Relaxed structures: Mo2Rh2Pt5

Films of Mo2Rh2Pt5 were cut with (001) or (100) faces. Each has the bulk's composition, and bare surfaces. Indices refer to the conventional cell of the ordered crystal (C2/m). The in-plane lattice was held at the bulk's, and all atoms relaxed.

Mo2Rh2Pt5 (C2/m), relaxed in PBEsol:
{"group": "C2/m", "cell": {"a": 8.692, "b": 3.884, "c": 8.21, "beta": 108.39}, "sites": [["Mo", "4i", 0.001, 0, 0.6671], ["Pt", "2a", 0, 0, 0], ["Pt", "4i", 0.1605, 0.5, 0.884], ["Pt", "4i", 0.1639, 0.5, 0.5566], ["Rh", "4i", 0.1658, 0.5, 0.2236]]}

The (001) surface of Mo2Rh2Pt5 (C2/m), 15.6 Å film, relaxed in r2SCAN:
18
Lattice="4.7865 -0.0026 0 -1.595 3.5698 0 0 0 27.6984" pbc="T T F"
Pt 3.925 1.754 6.535
Mo 1.576 2.846 7.432
Rh 0.892 0.398 8.036
Pt 3.157 1.411 9.037
Pt 0.806 2.501 9.926
Pt 0.062 0.028 10.849
Rh 2.405 1.075 11.687
Mo 0.001 2.142 12.556
Pt 2.442 3.232 13.4
Pt 1.596 0.713 14.298
Mo -0.749 1.806 15.142
Rh 1.633 2.871 16.011
Pt 0.784 0.35 16.85
Pt 3.232 1.444 17.772
Pt 0.88 2.535 18.661
Rh 3.146 3.547 19.663
Mo 2.461 1.1 20.266
Pt 0.113 2.192 21.164

The (001) surface of Mo2Rh2Pt5 (C2/m), 15.6 Å film, relaxed in PBEsol:
18
Lattice="4.7601 0 0 -1.5842 3.5457 0 0 0 27.6984" pbc="T T F"
Pt 3.923 1.753 6.577
Mo 1.58 2.833 7.454
Rh 0.874 0.391 8.092
Pt 3.139 1.402 9.06
Pt 0.802 2.485 9.948
Pt 0.057 0.025 10.858
Rh 2.389 1.067 11.697
Mo 0.008 2.13 12.55
Pt 2.431 3.213 13.403
Pt 1.587 0.709 14.295
Mo -0.751 1.791 15.148
Rh 1.629 2.855 16.002
Pt 0.785 0.351 16.84
Pt 3.216 1.437 17.75
Pt 0.879 2.519 18.638
Rh 3.144 3.531 19.607
Mo 2.437 1.089 20.244
Pt 0.095 2.169 21.122

The (100) surface of Mo2Rh2Pt5 (C2/m), 8.2 Å film, relaxed in r2SCAN:
18
Lattice="3.91 0 0 0 8.2478 0 0 0 19.86" pbc="T T F"
Pt 0 0.089 6.584
Pt 0 2.749 6.576
Rh 0 5.383 6.607
Mo 1.955 1.321 7.874
Mo 1.955 4.164 7.875
Pt 1.955 6.889 7.853
Pt 0 5.493 9.179
Rh 0 0.022 9.26
Pt 0 2.777 9.269
Pt 1.955 1.338 10.591
Rh 1.955 4.093 10.6
Pt 1.955 6.87 10.681
Mo 0 2.794 11.986
Pt 0 5.474 12.007
Mo 0 8.199 11.985
Pt 1.955 1.366 13.284
Pt 1.955 4.026 13.276
Rh 1.955 6.981 13.253

The (100) surface of Mo2Rh2Pt5 (C2/m), 8.2 Å film, relaxed in PBEsol:
18
Lattice="3.8835 0 0 0 8.2096 0 0 0 19.86" pbc="T T F"
Pt 0 0.074 6.597
Pt 0 2.731 6.593
Rh 0 5.366 6.618
Mo 1.942 1.315 7.881
Mo 1.942 4.144 7.881
Pt 1.942 6.851 7.862
Pt 0 5.465 9.192
Rh 0 0.018 9.259
Pt 0 2.761 9.27
Pt 1.942 1.335 10.59
Rh 1.942 4.078 10.601
Pt 1.942 6.841 10.668
Mo 0 2.781 11.979
Pt 0 5.454 11.998
Mo 0 8.161 11.98
Rh 1.942 6.94 13.242
Pt 1.942 1.365 13.267
Pt 1.942 4.022 13.263
